Relaxed structures: WMo2CrC4

The Mo and W atoms of WMo2CrC4 were arranged in different patterns on the sites that they share. All patterns used one cell of 16 atoms with 6 of these sites, and the atoms and the lattice relaxed.

WMo2CrC4 (Amm2), relaxed in r2SCAN (VASP):
{"group": "Amm2", "cell": {"a": 2.88, "b": 5.558, "c": 9.923}, "sites": [["C", "4d", 0, 0.242, 0.5804], ["C", "4e", 0.5, 0.247, 0.3357], ["Cr", "2b", 0.5, 0, 0.5005], ["Mo", "2a", 0, 0, 0.2521], ["Mo", "2b", 0.5, 0, 0.0006], ["W", "2a", 0, 0, 0.7479]]}

WMo2CrC4 (Amm2), relaxed in PBEsol (VASP):
{"group": "Amm2", "cell": {"a": 2.858, "b": 5.534, "c": 9.854}, "sites": [["C", "4d", 0, 0.2462, 0.3363], ["C", "4e", 0.5, 0.2415, 0.5799], ["Cr", "2a", 0, 0, 0.5001], ["Mo", "2a", 0, 0, 0.0007], ["Mo", "2b", 0.5, 0, 0.2519], ["W", "2b", 0.5, 0, 0.7482]]}

WMo2CrC4 (Imm2), Imm2 order with 67% unlike pairs, relaxed in PBEsol (VASP):
{"group": "Imm2", "cell": {"a": 5.534, "b": 5.715, "c": 9.857}, "sites": [["C", "4c", 0.2411, 0.5, 0.4201], ["C", "4c", 0.2414, 0, 0.4199], ["C", "8e", 0.2464, 0.2498, 0.6637], ["Cr", "4d", 0, 0.2496, 0.4995], ["Mo", "2a", 0, 0, 0.2515], ["Mo", "2a", 0, 0, 0.7488], ["Mo", "4d", 0, 0.2497, 0.9998], ["W", "2b", 0, 0.5, 0.2513], ["W", "2b", 0, 0.5, 0.7481]]}

WMo2CrC4 (Cm), relaxed in r2SCAN (VASP):
{"group": "Cm", "cell": {"a": 11.479, "b": 5.554, "c": 5.757, "beta": 120.1}, "sites": [["C", "4b", 0.08, 0.2581, 0.3306], ["C", "4b", 0.0804, 0.258, 0.8297], ["C", "4b", 0.3359, 0.2465, 0.8365], ["C", "4b", 0.3362, 0.2469, 0.3357], ["Cr", "2a", 0.0005, 0.5, 0.4999], ["Cr", "2a", 0.0006, 0.5, 0.0012], ["Mo", "2a", 0.2478, 0.5, 0.4982], ["Mo", "2a", 0.2522, 0, 0.0021], ["Mo", "2a", 0.2524, 0, 0.5025], ["Mo", "2a", 0.4999, 0.5, 0], ["W", "2a", 0.0002, 0, 0.5002], ["W", "2a", 0.2481, 0.5, 0.9977]]}

WMo2CrC4 (Cm), relaxed in PBEsol (VASP):
{"group": "Cm", "cell": {"a": 11.399, "b": 5.531, "c": 5.715, "beta": 120.09}, "sites": [["C", "4b", 0.0798, 0.259, 0.33], ["C", "4b", 0.0799, 0.2587, 0.8296], ["C", "4b", 0.3364, 0.2462, 0.3362], ["C", "4b", 0.3364, 0.246, 0.8367], ["Cr", "2a", 0.0002, 0.5, 0.4997], ["Cr", "2a", 0.0004, 0.5, 0.0009], ["Mo", "2a", 0.0001, 0, 0.0001], ["Mo", "2a", 0.2482, 0.5, 0.4985], ["Mo", "2a", 0.2519, 0, 0.0019], ["Mo", "2a", 0.2522, 0, 0.5022], ["W", "2a", 0.0004, 0, 0.5004], ["W", "2a", 0.2483, 0.5, 0.998]]}

WMo2CrC4 (Imm2), Imm2 order with 44% unlike pairs, relaxed in r2SCAN (VASP):
{"group": "Imm2", "cell": {"a": 5.557, "b": 5.757, "c": 9.928}, "sites": [["C", "4c", 0.2415, 0.5, 0.4199], ["C", "4c", 0.2423, 0, 0.4191], ["C", "8e", 0.2467, 0.2509, 0.6642], ["Cr", "4d", 0, 0.2507, 0.4992], ["Mo", "2a", 0, 0, 0.7483], ["Mo", "2b", 0, 0.5, 0.2518], ["Mo", "4d", 0, 0.2497, 0.9999], ["W", "2a", 0, 0, 0.2517], ["W", "2b", 0, 0.5, 0.7482]]}

WMo2CrC4 (Imm2), Imm2 order with 44% unlike pairs, relaxed in PBEsol (VASP):
{"group": "Imm2", "cell": {"a": 5.534, "b": 5.715, "c": 9.859}, "sites": [["C", "4c", 0.2408, 0, 0.4202], ["C", "4c", 0.2416, 0.5, 0.4198], ["C", "8e", 0.2464, 0.2497, 0.6637], ["Cr", "4d", 0, 0.2495, 0.4996], ["Mo", "2a", 0, 0, 0.2515], ["Mo", "2b", 0, 0.5, 0.7486], ["Mo", "4d", 0, 0.2503, 0.9998], ["W", "2a", 0, 0, 0.7484], ["W", "2b", 0, 0.5, 0.2514]]}
